Relaxed structures: In4PAs2Sb

In In4PAs2Sb, every In atom was replaced by Al or Ga. Each began in the structure of In4PAs2Sb, and the atoms and the lattice relaxed within its symmetry.

In4PAs2Sb (Pm), relaxed in PBE (VASP):
{"group": "Pm", "cell": {"a": 7.65, "b": 4.413, "c": 7.659, "beta": 109.48}, "sites": [["As", "1a", 0.3743, 0, 0.1248], ["As", "1b", 0.3756, 0.5, 0.6265], ["In", "1a", 0.0001, 0, 0.0168], ["In", "1a", 0.4873, 0, 0.4948], ["In", "1b", 0.0064, 0.5, 0.4828], ["In", "1b", 0.5063, 0.5, 0.0042], ["P", "1b", 0.8747, 0.5, 0.124], ["Sb", "1a", 0.8754, 0, 0.6261]]}

Ga4PAs2Sb (Pm), relaxed in PBE (VASP):
{"group": "Pm", "cell": {"a": 7.116, "b": 4.104, "c": 7.122, "beta": 109.48}, "sites": [["As", "1a", 0.3744, 0, 0.1258], ["As", "1b", 0.3748, 0.5, 0.6254], ["Ga", "1a", 0.4869, 0, 0.495], ["Ga", "1a", 0.9999, 0, 0.0174], ["Ga", "1b", 0.0065, 0.5, 0.4815], ["Ga", "1b", 0.5068, 0.5, 0.0046], ["P", "1b", 0.8754, 0.5, 0.125], ["Sb", "1a", 0.8754, 0, 0.6253]]}

Ga4PAs2Sb (Pm), held on the lattice of In4PAs2Sb, relaxed in PBE (VASP):
{"group": "Pm", "cell": {"a": 7.65, "b": 4.413, "c": 7.659, "beta": 109.48}, "sites": [["As", "1a", 0.3747, 0, 0.1286], ["As", "1b", 0.3724, 0.5, 0.6212], ["Ga", "1a", 0.0005, 0, 0.0157], ["Ga", "1a", 0.488, 0, 0.4949], ["Ga", "1b", 0.0053, 0.5, 0.4823], ["Ga", "1b", 0.5061, 0.5, 0.0057], ["P", "1b", 0.8779, 0.5, 0.1289], ["Sb", "1a", 0.8749, 0, 0.6228]]}
